Relaxed structures: BaPbHf2O6

In BaPbHf2O6, every Pb atom was replaced by Ca, Sr or Sn. Each began in the structure of BaPbHf2O6, and the atoms and the lattice relaxed within its symmetry.

BaCaHf2O6 (Pmm2), unstable to distortion according to a learned potential, relaxed in r2SCAN (VASP):
{"group": "Pmm2", "cell": {"a": 4.117, "b": 8.217, "c": 4.153}, "sites": [["Ba", "1c", 0.5, 0, 0.4233], ["Ca", "1d", 0.5, 0.5, 0.3152], ["Hf", "2g", 0, 0.2541, 0.9213], ["O", "1a", 0, 0, 0.9378], ["O", "1b", 0, 0.5, 0.9816], ["O", "2g", 0, 0.2539, 0.4363], ["O", "2h", 0.5, 0.2613, 0.9535]]}

BaCaHf2O6 (Pmm2), unstable to distortion according to a learned potential, relaxed in PBEsol (VASP):
{"group": "Pmm2", "cell": {"a": 4.104, "b": 8.19, "c": 4.148}, "sites": [["Ba", "1c", 0.5, 0, 0.4204], ["Ca", "1d", 0.5, 0.5, 0.3028], ["Hf", "2g", 0, 0.2532, 0.9202], ["O", "1a", 0, 0, 0.9405], ["O", "1b", 0, 0.5, 0.9879], ["O", "2g", 0, 0.2506, 0.4365], ["O", "2h", 0.5, 0.2614, 0.9575]]}

BaSnHf2O6 (Pmm2), relaxed in r2SCAN (VASP):
{"group": "Pmm2", "cell": {"a": 4.144, "b": 8.285, "c": 4.165}, "sites": [["Ba", "1c", 0.5, 0, 0.4205], ["Hf", "2g", 0, 0.2501, 0.9164], ["O", "1a", 0, 0, 0.9366], ["O", "1b", 0, 0.5, 0.9963], ["O", "2g", 0, 0.2343, 0.438], ["O", "2h", 0.5, 0.2643, 0.9663], ["Sn", "1d", 0.5, 0.5, 0.2853]]}
